Orthorhombic Pt3AuB4 from first principles

This crystal was built from PtB (I4/mmm) by replacing 25% of the Pt by Au in an ordered pattern.

Method
The geometry is from r2SCAN (VASP, 520 eV cutoff) under symmetry constraints. Single-point runs followed with MVS (VASP). Values from PBEsol (VASP) follow a separate relaxation.

Computing times, on virtual CPUs of a shared Intel Xeon server
Method | k-points | One run
r2SCAN (VASP) | 8×8×7 | 4.5 min on 1 CPU
PBEsol (VASP) | 8×8×7 | 2.3 min on 1 CPU
MVS (VASP) | 8×8×7 | 3.9 min on 2 CPUs
One run is the wall time to compute the 8-atom cell from scratch, at fixed geometry with those k-points, plus any analysis of its bands, orbitals and charges, which differs between methods.

Optical values are for the mean permittivity over polarisations, from direct transitions, broadened by 0.1 eV or more, and lack excitons, local fields and phonons. They have a k-mesh of their own (12×12×12), which can leave them a few per cent off. Free electrons have Gaussian fillings of 0.2 eV here, and an assumed damping of 0.1 eV. In tests on known metals, the reflectance of orange or red light was typically 5 points off, but up to 30 in coloured ones such as copper and gold. In tests on known crystals, the index and extinction at 193 nm were typically 0.1 off, and at times 0.6. MVS is the meta-GGA “made very simple”, a forerunner of SCAN. The density of states is a broadened average over interpolated bands, and can be 20% or more from the value at the Fermi level itself.

Structure
The crystal is orthorhombic (C222). Its primitive cell in fractional coordinates:
a, b, c = 4.573, 4.573, 5.575 Å; α, β, γ = 90°, 90°, 106.8°
B 0.8965 0.1256 0.9911
B 0.3744 0.6035 0.5089
B 0.1035 0.8744 0.9911
B 0.6256 0.3965 0.5089
Au 0.5 0 0.25
Pt 0 0.5 0.75
Pt 0.5 0 0.75
Pt 0 0.5 0.25

Properties
Property | r2SCAN | PBEsol | MVS
Formation energy (eV/atom) | −0.007 | 0.045 | n/a
Volume per atom (Å³) | 13.95 | 13.78 | n/a
Reflectance at 589 nm (%) | 38.6 | 40.0 | 36.9
Refractive index at 589 nm | 2.66 | 2.97 | 2.88
Extinction coefficient at 193 nm | 1.81 | 1.89 | 1.67
Density of states within 0.4 eV of E_F (states/eV per atom) | 0.27 | 0.29 | 0.27

It has no band gap in r2SCAN.